Relaxed structures: Mg3Lu

Films of Mg3Lu with (111) faces were cut to different thicknesses. Each has the bulk's composition, and bare surfaces. The in-plane lattice was held at the bulk's, and all atoms relaxed.

Mg3Lu (Pm-3m), relaxed in LDA (VASP):
{"group": "Pm-3m", "cell": {"a": 4.514}, "sites": [["Lu", "1a", 0, 0, 0], ["Mg", "3c", 0, 0.5, 0.5]]}

The (111) surface of Mg3Lu (Pm-3m), 5.2 Å film, relaxed in LDA (VASP):
8
Lattice="6.3837 0 0 -3.1918 5.5284 0 0 0 15.6061" pbc="T T F"
Mg 0 1.764 6.32
Mg -1.664 4.647 6.32
Mg 1.664 4.647 6.32
Lu 3.192 1.843 6.934
Lu 0 3.686 8.672
Mg 1.528 0.882 9.286
Mg 4.856 0.882 9.286
Mg 3.192 3.765 9.286

The (111) surface of Mg3Lu (Pm-3m), 7.8 Å film, relaxed in LDA (VASP):
12
Lattice="6.3837 0 0 -3.1918 5.5284 0 0 0 18.2123" pbc="T T F"
Mg 0 1.812 6.532
Lu 3.192 1.843 6.475
Mg -1.623 4.623 6.532
Mg 1.623 4.623 6.532
Mg 1.596 0.921 9.106
Mg 4.788 0.921 9.106
Lu 0 3.686 9.106
Mg 3.192 3.686 9.106
Lu 0 0 11.738
Mg 3.192 0.031 11.68
Mg 1.623 2.749 11.68
Mg 4.761 2.749 11.68

The (111) surface of Mg3Lu (Pm-3m), 10.4 Å film, relaxed in LDA (VASP):
16
Lattice="6.3837 0 0 -3.1918 5.5284 0 0 0 20.8184" pbc="T T F"
Mg 0 1.78 6.459
Mg -1.65 4.638 6.459
Mg 1.65 4.638 6.459
Lu 3.192 1.843 6.664
Lu 0 3.686 8.904
Mg 1.57 0.907 9.17
Mg 4.813 0.907 9.17
Mg 3.192 3.715 9.17
Mg -1.57 2.779 11.649
Mg 1.57 2.779 11.649
Mg 0 5.499 11.649
Lu 0 0 11.915
Lu 3.192 1.843 14.154
Mg 0 1.905 14.36
Mg -1.542 4.576 14.36
Mg 1.542 4.576 14.36

The (111) surface of Mg3Lu (Pm-3m), 13.0 Å film, relaxed in LDA (VASP):
20
Lattice="6.3837 0 0 -3.1918 5.5284 0 0 0 23.4245" pbc="T T F"
Mg 0 1.797 6.52
Lu 3.192 1.843 6.533
Mg -1.636 4.63 6.52
Mg 1.636 4.63 6.52
Lu 0 3.686 9.049
Mg 1.603 0.925 9.111
Mg 4.781 0.925 9.111
Mg 3.192 3.678 9.111
Lu 0 0 11.712
Mg 3.192 0 11.712
Mg -1.596 2.764 11.712
Mg 1.596 2.764 11.712
Mg 0 1.851 14.313
Mg -1.589 4.603 14.313
Mg 1.589 4.603 14.313
Lu 3.192 1.843 14.375
Mg 1.556 0.898 16.905
Mg 4.828 0.898 16.905
Lu 0 3.686 16.892
Mg 3.192 3.732 16.905
